Relaxed structures: Mg2SSe

In Mg2SSe, every Mg atom was replaced by Ca, Zn or Cd. Each began in the structure of Mg2SSe, and the atoms and the lattice relaxed within its symmetry.

Ca2SSe (P-6m2), relaxed in PBEsol:
{"group": "P-6m2", "cell": {"a": 4.862, "c": 5.695}, "sites": [["Ca", "1a", 0, 0, 0], ["Ca", "1f", "2/3", "1/3", 0.5], ["S", "1e", "2/3", "1/3", 0], ["Se", "1b", 0, 0, 0.5]]}
